Relaxed structures: GeSe

In GeSe, a fraction x of the Ge atoms was replaced by Sn. Every composition used one cell of 8 atoms with 4 of these sites, and the atoms and the lattice relaxed.

GeSe (I4/m), relaxed in LDA (VASP):
{"group": "I4/m", "cell": {"a": 10.687, "c": 3.633}, "sites": [["Ge", "8h", 0.1097, 0.2109, 0], ["Se", "8h", 0.1322, 0.6556, 0]]}

GeSe (I4/m), relaxed in optPBE-vdW (VASP):
{"group": "I4/m", "cell": {"a": 11.345, "c": 3.731}, "sites": [["Ge", "8h", 0.1165, 0.2136, 0], ["Se", "8h", 0.1362, 0.6589, 0]]}

SnGe3Se4 (Cm), relaxed in r2SCAN+rVV10 (our DFT code):
{"group": "Cm", "cell": {"a": 15.606, "b": 3.701, "c": 11.123, "beta": 133.92}, "sites": [["Ge", "2a", 0.1159, 0, 0.907], ["Ge", "2a", 0.2193, 0, 0.3338], ["Ge", "2a", 0.2825, 0.5, 0.6652], ["Se", "2a", 0.1351, 0, 0.4784], ["Se", "2a", 0.153, 0.5, 0.7923], ["Se", "2a", 0.3352, 0, 0.2029], ["Se", "2a", 0.3645, 0.5, 0.5239], ["Sn", "2a", 0.3946, 0.5, 0.0964]]}

SnGe3Se4 (Cm), relaxed in rVV10 (our DFT code):
{"group": "Cm", "cell": {"a": 15.596, "b": 3.814, "c": 11.243, "beta": 133.73}, "sites": [["Ge", "2a", 0.112, 0, 0.9036], ["Ge", "2a", 0.219, 0, 0.3342], ["Ge", "2a", 0.2842, 0.5, 0.6681], ["Se", "2a", 0.1342, 0, 0.4829], ["Se", "2a", 0.1506, 0.5, 0.7892], ["Se", "2a", 0.3364, 0, 0.203], ["Se", "2a", 0.3669, 0.5, 0.5223], ["Sn", "2a", 0.3968, 0.5, 0.0968]]}

SnGe3Se4 (Cm), relaxed in LDA (VASP):
{"group": "Cm", "cell": {"a": 15.086, "b": 3.686, "c": 10.768, "beta": 134.08}, "sites": [["Ge", "2a", 0.2133, 0, 0.3247], ["Ge", "2a", 0.2826, 0.5, 0.6712], ["Ge", "2a", 0.3909, 0.5, 0.0997], ["Se", "2a", 0.131, 0, 0.474], ["Se", "2a", 0.1633, 0.5, 0.7929], ["Se", "2a", 0.351, 0, 0.2167], ["Se", "2a", 0.3667, 0.5, 0.5185], ["Sn", "2a", 0.1012, 0, 0.9024]]}

SnGeSe2 (Cm), relaxed in r2SCAN+rVV10 (our DFT code):
{"group": "Cm", "cell": {"a": 15.735, "b": 3.759, "c": 11.262, "beta": 133.71}, "sites": [["Ge", "2a", 0.2137, 0, 0.0984], ["Ge", "2a", 0.3821, 0.5, 0.6659], ["Se", "2a", 0.1334, 0, 0.8034], ["Se", "2a", 0.1595, 0.5, 0.5283], ["Se", "2a", 0.3495, 0, 0.4861], ["Se", "2a", 0.3604, 0.5, 0.206], ["Sn", "2a", 0.1104, 0, 0.3172], ["Sn", "2a", 0.291, 0.5, 0.8946]]}

SnGeSe2 (Cm), relaxed in rVV10 (our DFT code):
{"group": "Cm", "cell": {"a": 15.679, "b": 3.874, "c": 11.29, "beta": 132.85}, "sites": [["Ge", "2a", 0.2127, 0, 0.102], ["Ge", "2a", 0.3823, 0.5, 0.6648], ["Se", "2a", 0.1338, 0, 0.8039], ["Se", "2a", 0.1541, 0.5, 0.5238], ["Se", "2a", 0.3541, 0, 0.4871], ["Se", "2a", 0.3603, 0.5, 0.2083], ["Sn", "2a", 0.1103, 0, 0.3159], ["Sn", "2a", 0.2924, 0.5, 0.8943]]}

SnGeSe2 (Cm), relaxed in LDA (VASP):
{"group": "Cm", "cell": {"a": 15.159, "b": 3.739, "c": 10.846, "beta": 133.16}, "sites": [["Ge", "2a", 0.2142, 0, 0.1077], ["Ge", "2a", 0.3846, 0.5, 0.6695], ["Se", "2a", 0.1295, 0, 0.8012], ["Se", "2a", 0.1544, 0.5, 0.5243], ["Se", "2a", 0.3539, 0, 0.485], ["Se", "2a", 0.3645, 0.5, 0.2132], ["Sn", "2a", 0.1074, 0, 0.3078], ["Sn", "2a", 0.2916, 0.5, 0.8913]]}

SnGeSe2 (Cm), relaxed in optPBE-vdW (VASP):
{"group": "Cm", "cell": {"a": 16.001, "b": 3.853, "c": 11.485, "beta": 133.12}, "sites": [["Ge", "2a", 0.2154, 0, 0.1009], ["Ge", "2a", 0.3792, 0.5, 0.6617], ["Se", "2a", 0.1345, 0, 0.8064], ["Se", "2a", 0.1577, 0.5, 0.526], ["Se", "2a", 0.3502, 0, 0.4857], ["Se", "2a", 0.3604, 0.5, 0.2047], ["Sn", "2a", 0.1124, 0, 0.3197], ["Sn", "2a", 0.2901, 0.5, 0.8949]]}

Sn3GeSe4 (Cm), relaxed in r2SCAN+rVV10 (our DFT code):
{"group": "Cm", "cell": {"a": 16.052, "b": 3.825, "c": 11.409, "beta": 134.39}, "sites": [["Ge", "2a", 0.2816, 0.5, 0.6637], ["Se", "2a", 0.1386, 0, 0.4854], ["Se", "2a", 0.1593, 0.5, 0.7928], ["Se", "2a", 0.3436, 0, 0.2101], ["Se", "2a", 0.3668, 0.5, 0.5318], ["Sn", "2a", 0.1064, 0, 0.8979], ["Sn", "2a", 0.2122, 0, 0.3202], ["Sn", "2a", 0.3916, 0.5, 0.0982]]}

Sn3GeSe4 (Cm), relaxed in rVV10 (our DFT code):
{"group": "Cm", "cell": {"a": 16.104, "b": 3.941, "c": 11.472, "beta": 134.2}, "sites": [["Ge", "2a", 0.2191, 0, 0.3345], ["Se", "2a", 0.1323, 0, 0.4703], ["Se", "2a", 0.1526, 0.5, 0.7871], ["Se", "2a", 0.3434, 0, 0.2105], ["Se", "2a", 0.3636, 0.5, 0.5127], ["Sn", "2a", 0.1062, 0, 0.9026], ["Sn", "2a", 0.2883, 0.5, 0.6808], ["Sn", "2a", 0.3945, 0.5, 0.1015]]}

Sn3GeSe4 (Cm), relaxed in LDA (VASP):
{"group": "Cm", "cell": {"a": 15.551, "b": 3.801, "c": 11.032, "beta": 134.37}, "sites": [["Ge", "2a", 0.2175, 0, 0.3292], ["Se", "2a", 0.1309, 0, 0.4677], ["Se", "2a", 0.1522, 0.5, 0.7839], ["Se", "2a", 0.3431, 0, 0.2142], ["Se", "2a", 0.3654, 0.5, 0.5145], ["Sn", "2a", 0.1036, 0, 0.9014], ["Sn", "2a", 0.2911, 0.5, 0.6863], ["Sn", "2a", 0.3962, 0.5, 0.1027]]}

SnSe (I4/m), relaxed in r2SCAN+rVV10 (our DFT code):
{"group": "I4/m", "cell": {"a": 11.559, "c": 3.893}, "sites": [["Se", "8h", 0.134, 0.6585, 0], ["Sn", "8h", 0.1081, 0.2121, 0]]}

SnSe (I4/m), relaxed in rVV10 (our DFT code):
{"group": "I4/m", "cell": {"a": 11.632, "c": 4.008}, "sites": [["Se", "8h", 0.1335, 0.655, 0], ["Sn", "8h", 0.1069, 0.2108, 0]]}

SnSe (I4/m), relaxed in LDA (VASP):
{"group": "I4/m", "cell": {"a": 11.202, "c": 3.867}, "sites": [["Se", "8h", 0.1313, 0.6553, 0], ["Sn", "8h", 0.1045, 0.2089, 0]]}

SnSe (I4/m), relaxed in optPBE-vdW (VASP):
{"group": "I4/m", "cell": {"a": 11.829, "c": 3.99}, "sites": [["Se", "8h", 0.1344, 0.6584, 0], ["Sn", "8h", 0.1097, 0.2128, 0]]}
